Computed properties of MgTi2Sn (P4/mmm)

This crystal was modelled from MgZr2Sn (P4/mmm) by replacing Zr by Ti.

The geometry is from r2SCAN (our DFT code, 500 eV cutoff) under symmetry constraints. Values from PBEsol (our DFT code) follow a separate relaxation.

Computing times, on virtual CPUs of a shared AMD EPYC server
Method | k-points | One run
r2SCAN (our DFT code) | 8×8×8 | 33 s on 1 CPU
PBEsol (our DFT code) | 8×8×8 | 21 s on 1 CPU
SCAN (GPAW) | 8×8×8 | not given
rMS-RPBEl (VASP) | 8×8×8 | not given
HSE06 (our DFT code) | 7×7×7 | 37 s on 2 CPUs
HSE12s (our DFT code) | 7×7×7 | 51 s on 2 CPUs
One run is the wall time to compute the 4-atom cell from scratch, at fixed geometry with those k-points, plus any analysis of its bands, orbitals and charges, which differs between methods.

The plasma energy is the unscreened one, from the bands' slopes on the Fermi surface, which was sampled on a fine grid of its own, and not on the k-mesh. It is not the plasmon's energy, which is shifted by transitions between bands. Among metals that have been measured, Drude fits to optical data mostly come within 10% of such values for simple and noble metals. They are up to about 40% lower for transition metals and their compounds, and lower still for strongly correlated ones. The mean over directions is a root mean square. The resistivity is only the part that phonons cause in a perfect, ordered crystal, by the Boltzmann equation with harmonic phonons and no thermal expansion. In tests, half of 74 compounds measured 1.1 to 2 times r2SCAN's value, or 1.2 to 2.1 times PBEsol's, in part from their defects. A quarter measured more, carbides often several times as much, and a few about a third less than was computed. The mean over directions is the inverse of the mean conductivity, and is near a polycrystal's value.

The crystal is tetragonal (P4/mmm). Its primitive cell in POSCAR format:
MgTi2Sn
1.0
4.1491 0 0
0 4.1491 0
0 0 4.3329
Mg Ti Sn
1 2 1
Direct
0 0 0
0 0.5 0.5
0.5 0 0.5
0.5 0.5 0

At 0 K, r2SCAN finds no imaginary vibration in a supercell of 108 atoms.

Property | Method and value
Formation energy (eV/atom) | r2SCAN gives −0.199, PBEsol gives −0.207
Volume per atom (Å³) | r2SCAN gives 18.65, PBEsol gives 18.18
Resistivity from phonons at 300 K (mean over directions), in μΩ cm | r2SCAN gives 26.4, PBEsol gives 25.9
Drude plasma energy (mean over directions), in eV | r2SCAN gives 4.20, PBEsol gives 4.14

It has no band gap in r2SCAN, and the states at the Fermi level are mainly Ti d. It has none in HSE06 or HSE12s either.